Relaxed structures: TiRuNiAl

One point defect at a time was put into TiRuNiAl: Ni vacancy; Al-on-Ni antisite. The perfect cell has 32 atoms. Its lattice was held, and the atoms relaxed.

TiRuNiAl (F-43m), relaxed in r2SCAN+rVV10:
{"group": "F-43m", "cell": {"a": 5.945}, "sites": [["Al", "4b", 0, 0, 0.5], ["Ni", "4d", 0.25, 0.25, 0.75], ["Ru", "4c", 0.25, 0.25, 0.25], ["Ti", "4a", 0, 0, 0]]}

A neutral Ni vacancy in TiRuNiAl (F-43m), 32-atom cell, relaxed in r2SCAN:
{"group": "F-43m", "cell": {"a": 11.918}, "sites": [["Al", "16e", 0.1238, 0.1238, 0.3762], ["Al", "16e", 0.1269, 0.1269, 0.8731], ["Ni", "4c", 0.25, 0.25, 0.25], ["Ni", "24f", 0, 0, 0.2502], ["Ru", "4a", 0, 0, 0], ["Ru", "4b", 0, 0, 0.5], ["Ru", "24g", 0.0032, 0.25, 0.25], ["Ti", "16e", 0.1248, 0.1248, 0.1248], ["Ti", "16e", 0.1313, 0.1313, 0.6313]]}

A neutral Ni vacancy in TiRuNiAl (F-43m), 32-atom cell, relaxed in PBEsol:
{"group": "F-43m", "cell": {"a": 11.873}, "sites": [["Al", "16e", 0.1239, 0.1239, 0.3761], ["Al", "16e", 0.1273, 0.1273, 0.8727], ["Ni", "4c", 0.25, 0.25, 0.25], ["Ni", "24f", 0, 0, 0.2502], ["Ru", "4a", 0, 0, 0], ["Ru", "4b", 0, 0, 0.5], ["Ru", "24g", 0.0032, 0.25, 0.25], ["Ti", "16e", 0.1247, 0.1247, 0.1247], ["Ti", "16e", 0.131, 0.131, 0.631]]}

A neutral Ni vacancy in TiRuNiAl (F-43m), 32-atom cell, relaxed in r2SCAN+rVV10:
{"group": "F-43m", "cell": {"a": 11.89}, "sites": [["Al", "16e", 0.1238, 0.1238, 0.3762], ["Al", "16e", 0.127, 0.127, 0.873], ["Ni", "4c", 0.25, 0.25, 0.25], ["Ni", "24f", 0, 0, 0.2502], ["Ru", "4a", 0, 0, 0], ["Ru", "4b", 0, 0, 0.5], ["Ru", "24g", 0.0032, 0.25, 0.25], ["Ti", "16e", 0.1248, 0.1248, 0.1248], ["Ti", "16e", 0.1313, 0.1313, 0.6313]]}

A neutral Al-on-Ni antisite in TiRuNiAl (F-43m), 32-atom cell, relaxed in r2SCAN:
{"group": "F-43m", "cell": {"a": 11.918}, "sites": [["Al", "4d", 0.25, 0.25, 0.75], ["Al", "16e", 0.1222, 0.1222, 0.8778], ["Al", "16e", 0.1253, 0.1253, 0.3747], ["Ni", "4c", 0.25, 0.25, 0.25], ["Ni", "24f", 0, 0, 0.2495], ["Ru", "4a", 0, 0, 0], ["Ru", "4b", 0, 0, 0.5], ["Ru", "24g", 0.0016, 0.25, 0.75], ["Ti", "16e", 0.1224, 0.1224, 0.6224], ["Ti", "16e", 0.1249, 0.1249, 0.1249]]}

A neutral Al-on-Ni antisite in TiRuNiAl (F-43m), 32-atom cell, relaxed in PBEsol:
{"group": "F-43m", "cell": {"a": 11.873}, "sites": [["Al", "4d", 0.25, 0.25, 0.75], ["Al", "16e", 0.122, 0.122, 0.878], ["Al", "16e", 0.1254, 0.1254, 0.3746], ["Ni", "4c", 0.25, 0.25, 0.25], ["Ni", "24f", 0, 0, 0.2496], ["Ru", "4a", 0, 0, 0], ["Ru", "4b", 0, 0, 0.5], ["Ru", "24g", 0.0017, 0.25, 0.75], ["Ti", "16e", 0.1224, 0.1224, 0.6224], ["Ti", "16e", 0.1251, 0.1251, 0.1251]]}

A neutral Al-on-Ni antisite in TiRuNiAl (F-43m), 32-atom cell, relaxed in r2SCAN+rVV10:
{"group": "F-43m", "cell": {"a": 11.89}, "sites": [["Al", "4d", 0.25, 0.25, 0.75], ["Al", "16e", 0.1222, 0.1222, 0.8778], ["Al", "16e", 0.1253, 0.1253, 0.3747], ["Ni", "4c", 0.25, 0.25, 0.25], ["Ni", "24f", 0, 0, 0.2495], ["Ru", "4a", 0, 0, 0], ["Ru", "4b", 0, 0, 0.5], ["Ru", "24g", 0.0016, 0.25, 0.75], ["Ti", "16e", 0.1224, 0.1224, 0.6224], ["Ti", "16e", 0.125, 0.125, 0.125]]}
